Relaxed structures: Ba5Ga2Sb

In Ba5Ga2Sb, one Ba atom in 20 (4-fold site) was replaced by K, Sr or La. All runs used one cell of 32 atoms, in which the atoms and the lattice relaxed.

Ba5Ga2Sb (Fmmm), relaxed in r2SCAN:
{"group": "Fmmm", "cell": {"a": 12.364, "b": 12.382, "c": 16.844}, "sites": [["Ba", "8e", 0.25, 0.25, 0], ["Ba", "16m", 0, 0.1754, 0.3566], ["Ba", "16n", 0.1754, 0, 0.1436], ["Ga", "8g", 0.1061, 0, 0.5], ["Ga", "8h", 0, 0.1057, 0], ["Sb", "8f", 0.25, 0.25, 0.25]]}

Ba5Ga2Sb (Fmmm), relaxed in PBEsol:
{"group": "Fmmm", "cell": {"a": 12.124, "b": 12.146, "c": 16.508}, "sites": [["Ba", "8e", 0.25, 0.25, 0], ["Ba", "16m", 0, 0.1753, 0.3551], ["Ba", "16n", 0.1754, 0, 0.1449], ["Ga", "8g", 0.1076, 0, 0.5], ["Ga", "8h", 0, 0.1074, 0], ["Sb", "8f", 0.25, 0.25, 0.25]]}

Ba5Ga2Sb (Fmmm), relaxed in HSE06:
{"group": "Fmmm", "cell": {"a": 12.367, "b": 12.39, "c": 17.041}, "sites": [["Ba", "8e", 0.25, 0.25, 0], ["Ba", "16m", 0, 0.1744, 0.3562], ["Ba", "16n", 0.1745, 0, 0.144], ["Ga", "8g", 0.1064, 0, 0.5], ["Ga", "8h", 0, 0.106, 0], ["Sb", "8f", 0.25, 0.25, 0.25]]}

K substituting for Ba (4-fold site) in Ba5Ga2Sb (Fmmm), 1 in 20, relaxed in r2SCAN:
{"group": "C2/m", "cell": {"a": 12.402, "b": 16.841, "c": 12.389, "beta": 90.04}, "sites": [["Ba", "2b", 0, 0.5, 0], ["Ba", "2c", 0, 0, 0.5], ["Ba", "2d", 0, 0.5, 0.5], ["Ba", "8j", 0.0721, 0.3552, 0.7494], ["Ba", "8j", 0.0731, 0.1402, 0.2457], ["Ba", "8j", 0.2458, 0.1406, 0.9282], ["Ba", "8j", 0.2493, 0.3552, 0.4265], ["Ga", "4i", 0.1447, 0.5, 0.2514], ["Ga", "4i", 0.1484, 0, 0.743], ["Ga", "4i", 0.2425, 0.5, 0.8511], ["Ga", "4i", 0.249, 0.5, 0.6436], ["K", "2a", 0, 0, 0], ["Sb", "4g", 0, 0.2557, 0], ["Sb", "4h", 0, 0.2473, 0.5]]}

K substituting for Ba (4-fold site) in Ba5Ga2Sb (Fmmm), 1 in 20, relaxed in PBEsol:
{"group": "C2/m", "cell": {"a": 12.195, "b": 16.432, "c": 12.179, "beta": 90.06}, "sites": [["Ba", "2b", 0, 0.5, 0], ["Ba", "2c", 0, 0, 0.5], ["Ba", "2d", 0, 0.5, 0.5], ["Ba", "8j", 0.0723, 0.3538, 0.7491], ["Ba", "8j", 0.073, 0.1414, 0.2459], ["Ba", "8j", 0.2459, 0.1419, 0.9282], ["Ba", "8j", 0.2492, 0.3539, 0.4264], ["Ga", "4i", 0.1423, 0.5, 0.251], ["Ga", "4i", 0.1472, 0, 0.743], ["Ga", "4i", 0.2425, 0.5, 0.8523], ["Ga", "4i", 0.2492, 0.5, 0.6413], ["K", "2a", 0, 0, 0], ["Sb", "4g", 0, 0.2564, 0], ["Sb", "4h", 0, 0.2468, 0.5]]}

K substituting for Ba (4-fold site) in Ba5Ga2Sb (Fmmm), 1 in 20, relaxed in HSE06:
{"group": "C2/m", "cell": {"a": 12.397, "b": 17.046, "c": 12.383, "beta": 90.02}, "sites": [["Ba", "2b", 0, 0.5, 0], ["Ba", "2c", 0, 0, 0.5], ["Ba", "2d", 0, 0.5, 0.5], ["Ba", "8j", 0.0738, 0.3548, 0.7494], ["Ba", "8j", 0.0746, 0.1408, 0.2462], ["Ba", "8j", 0.2465, 0.1411, 0.9266], ["Ba", "8j", 0.2493, 0.3549, 0.4252], ["Ga", "4i", 0.144, 0.5, 0.2519], ["Ga", "4i", 0.1475, 0, 0.7426], ["Ga", "4i", 0.2421, 0.5, 0.8521], ["Ga", "4i", 0.2488, 0.5, 0.6431], ["K", "2a", 0, 0, 0], ["Sb", "4g", 0, 0.256, 0], ["Sb", "4h", 0, 0.2473, 0.5]]}

Sr substituting for Ba (4-fold site) in Ba5Ga2Sb (Fmmm), 1 in 20, relaxed in r2SCAN:
{"group": "C2/m", "cell": {"a": 12.364, "b": 16.822, "c": 12.348, "beta": 90.03}, "sites": [["Ba", "2b", 0, 0.5, 0], ["Ba", "2c", 0, 0, 0.5], ["Ba", "2d", 0, 0.5, 0.5], ["Ba", "8j", 0.0733, 0.1426, 0.2479], ["Ba", "8j", 0.0741, 0.357, 0.7503], ["Ba", "8j", 0.2478, 0.1426, 0.9269], ["Ba", "8j", 0.2496, 0.1435, 0.5744], ["Ga", "4i", 0.1434, 0, 0.7524], ["Ga", "4i", 0.1452, 0.5, 0.2495], ["Ga", "4i", 0.2474, 0, 0.143], ["Ga", "4i", 0.2491, 0, 0.3556], ["Sb", "4g", 0, 0.2515, 0], ["Sb", "4h", 0, 0.2502, 0.5], ["Sr", "2a", 0, 0, 0]]}

Sr substituting for Ba (4-fold site) in Ba5Ga2Sb (Fmmm), 1 in 20, relaxed in PBEsol:
{"group": "C2/m", "cell": {"a": 12.141, "b": 16.477, "c": 12.122, "beta": 90.04}, "sites": [["Ba", "2b", 0, 0.5, 0], ["Ba", "2c", 0, 0, 0.5], ["Ba", "2d", 0, 0.5, 0.5], ["Ba", "8j", 0.0735, 0.1439, 0.248], ["Ba", "8j", 0.0742, 0.3554, 0.7502], ["Ba", "8j", 0.2478, 0.1439, 0.9267], ["Ba", "8j", 0.2497, 0.1449, 0.5743], ["Ga", "4i", 0.1423, 0, 0.7517], ["Ga", "4i", 0.1434, 0.5, 0.2497], ["Ga", "4i", 0.2483, 0, 0.142], ["Ga", "4i", 0.2494, 0, 0.3572], ["Sb", "4g", 0, 0.2517, 0], ["Sb", "4h", 0, 0.2497, 0.5], ["Sr", "2a", 0, 0, 0]]}

Sr substituting for Ba (4-fold site) in Ba5Ga2Sb (Fmmm), 1 in 20, relaxed in HSE06:
{"group": "C2/m", "cell": {"a": 12.346, "b": 17.094, "c": 12.323, "beta": 90.02}, "sites": [["Ba", "2b", 0, 0.5, 0], ["Ba", "2c", 0, 0, 0.5], ["Ba", "2d", 0, 0.5, 0.5], ["Ba", "8j", 0.0748, 0.1431, 0.2478], ["Ba", "8j", 0.0755, 0.3563, 0.7504], ["Ba", "8j", 0.2478, 0.143, 0.9255], ["Ba", "8j", 0.2497, 0.1441, 0.5757], ["Ga", "4i", 0.1433, 0, 0.7513], ["Ga", "4i", 0.1449, 0.5, 0.2496], ["Ga", "4i", 0.2483, 0, 0.1426], ["Ga", "4i", 0.2492, 0, 0.3558], ["Sb", "4g", 0, 0.2521, 0], ["Sb", "4h", 0, 0.2502, 0.5], ["Sr", "2a", 0, 0, 0]]}

La substituting for Ba (4-fold site) in Ba5Ga2Sb (Fmmm), 1 in 20, relaxed in r2SCAN:
32
Lattice="-4.3507 4.3479 -8.4517 4.3487 -4.3497 -8.4517 -8.6782 -8.6764 -0.0019" pbc="T T T"
Ba -4.342 -4.339 -16.788
Ba -5.951 -7.19 -14.48
Ba -2.743 -1.493 -14.473
Sb -4.346 -4.342 -12.698
Sb -0.007 -0.003 -12.58
Ba -5.864 -10.222 -10.888
Ba -2.83 -7.189 -10.854
Ba -5.861 -1.493 -10.858
Ba -2.826 1.542 -10.892
Ba -7.15 -5.816 -10.838
Ba -1.539 -2.867 -10.838
Ba -0.014 0.002 -8.573
Ga -3.485 -9.764 -8.463
Ga -9.771 -5.184 -8.47
Ga 1.083 -3.505 -8.471
Ga -5.202 1.085 -8.462
Ga -5.274 -7.786 -8.443
Ga -0.903 -5.289 -8.434
Ba -4.348 -4.339 -8.361
Ga -7.788 -3.393 -8.433
Ga -3.421 -0.895 -8.442
Ba -7.207 -5.884 -6.058
Ba -1.483 -2.801 -6.058
Ba -5.855 -10.263 -6.044
Ba -2.823 -7.178 -6.038
Ba -5.869 -1.506 -6.035
Ba -2.838 1.582 -6.035
Sb -4.345 -4.341 -4.308
Sb -0.007 -0.003 -4.119
Ba -2.847 -1.552 -2.454
Ba -5.845 -7.127 -2.445
La -0.013 -0.01 -0.227

La substituting for Ba (4-fold site) in Ba5Ga2Sb (Fmmm), 1 in 20, relaxed in PBEsol:
32
Lattice="-4.2556 4.2573 -8.3237 4.2559 -4.2566 -8.3235 -8.4892 -8.4915 0.0005" pbc="T T T"
Ba -4.254 -4.248 -16.51
Ba -5.819 -7.045 -14.231
Ba -2.679 -1.45 -14.235
Sb -4.25 -4.246 -12.513
Sb -0.005 -0.001 -12.397
Ba -5.73 -10.004 -10.744
Ba -2.763 -7.033 -10.719
Ba -6.988 -5.688 -10.699
Ba -1.512 -2.806 -10.701
Ba -5.741 -1.461 -10.716
Ba -2.77 1.509 -10.743
Ba -0.003 -0.004 -8.457
Ga 1.066 -3.408 -8.35
Ga -3.392 -9.567 -8.333
Ga -5.157 -7.608 -8.315
Ga -0.895 -5.175 -8.297
Ga -9.565 -5.087 -8.35
Ga -7.607 -3.318 -8.296
Ga -3.342 -0.887 -8.315
Ga -5.108 1.072 -8.333
Ba -4.25 -4.248 -8.207
Ba -5.729 -10.046 -5.926
Ba -2.762 -7.028 -5.921
Ba -7.058 -5.767 -5.937
Ba -1.444 -2.727 -5.937
Ba -5.737 -1.464 -5.921
Ba -2.772 1.552 -5.928
Sb -4.251 -4.248 -4.252
Sb -0.006 -0.003 -4.05
Ba -5.711 -6.974 -2.433
Ba -2.788 -1.526 -2.43
La -0.005 0 -0.227

La substituting for Ba (4-fold site) in Ba5Ga2Sb (Fmmm), 1 in 20, relaxed in HSE06:
32
Lattice="-4.3529 4.3512 -8.5288 4.3532 -4.3535 -8.5301 -8.6855 -8.6842 -0.0011" pbc="T T T"
Ba -4.347 -4.345 -16.962
Ba -5.943 -7.199 -14.605
Ba -2.756 -1.494 -14.601
Sb -4.349 -4.346 -12.806
Sb -0.006 -0.004 -12.713
Ba -5.858 -10.231 -10.993
Ba -2.833 -7.2 -10.961
Ba -5.865 -1.491 -10.963
Ba -2.837 1.541 -10.998
Ba -7.166 -5.823 -10.946
Ba -1.53 -2.868 -10.948
Ba -0.011 -0.002 -8.641
Ga -3.491 -9.783 -8.538
Ga -5.278 -7.793 -8.522
Ga -0.902 -5.294 -8.515
Ga -9.791 -5.185 -8.546
Ba -4.348 -4.344 -8.46
Ga 1.093 -3.506 -8.546
Ga -7.794 -3.397 -8.515
Ga -3.422 -0.895 -8.521
Ga -5.201 1.094 -8.536
Ba -5.854 -10.265 -6.093
Ba -2.83 -7.188 -6.086
Ba -7.211 -5.881 -6.11
Ba -1.485 -2.812 -6.108
Ba -5.869 -1.504 -6.083
Ba -2.841 1.574 -6.084
Sb -4.348 -4.344 -4.341
Sb -0.006 -0.002 -4.16
Ba -5.858 -7.144 -2.475
Ba -2.84 -1.541 -2.477
La -0.006 -0.009 -0.183
